Computed properties of InGa2Al4P7 (Imm2)

The starting structure is that of AlP (F-43m), with 1/7 of the Al replaced by In and 2/7 of the Al replaced by Ga in one ordered arrangement.

The geometry is from r2SCAN (VASP, 500 eV cutoff) under symmetry constraints. Single-point runs followed with G0W0@HSE06 (VASP). Values from PBEsol (VASP) follow a separate relaxation.

Computing times, on virtual CPUs of a shared Intel Xeon server
Method | k-points | One run
r2SCAN (VASP) | 8×8×8 | 3.3 min on 16 CPUs
PBEsol (VASP) | 8×8×8 | 2.8 min on 12 CPUs
revTPSS (VASP) | 8×8×8 | 16 min on 8 CPUs
MS-B86bl (VASP) | 8×8×8 | 7.6 min on 6 CPUs
HSE06 (VASP) | 4×4×4 | 39 min on 16 CPUs
G0W0@HSE06 (VASP) | 2×2×2 | 22 min on 16 CPUs
evGW@r2SCAN (VASP) | 2×2×2 | 13 min on 16 CPUs
One run is the wall time to compute the 14-atom cell from scratch, at fixed geometry with those k-points, plus any analysis of its bands, orbitals and charges, which differs between methods.

The G0W0@HSE06 gap is rough, as its basis and k-mesh aren't fully converged. The formation energy's elemental references include orthorhombic P.

Orthorhombic, Imm2 (No. 44), with a = 3.904 Å, b = 3.907 Å, c = 38.743 Å
Al 2a (0, 0, 0.5738), 2a (0, 0, 0.1437), 2a (0, 0, 0.2832), 2a (0, 0, 0.8532)
P 2b (0, 1/2, 0.0390), 2b (1/2, 0, 0.1087), 2b (0, 1/2, 0.1785), 2b (1/2, 0, 0.2484), 2b (0, 1/2, 0.3182), 2b (1/2, 0, 0.3876), 2b (0, 1/2, 0.4695)
Ga 2a (0, 0, 0.0040), 2a (0, 0, 0.7135)
In 2a (0, 0, 0.4286)

Property | r2SCAN | G0W0@HSE06 | PBEsol
Band gap (eV) | 1.76 | 2.14 | 1.33
Formation energy (eV/atom) | −0.617 | n/a | −0.463
Volume per atom (Å³) | 21.10 | n/a | 21.01
Harmonic-mean electron mass (m_e) | n/a | n/a | 0.365

In r2SCAN the gap is nearly direct; the valence edge is mainly P p. evGW@r2SCAN tends to overestimate gaps. The self-consistent evGW@r2SCAN in the program VASP gives a band gap of 2.07 eV.

At 0 K, the machine-learned potential PET-OMAD-S finds no imaginary vibration in a supercell of 56 atoms.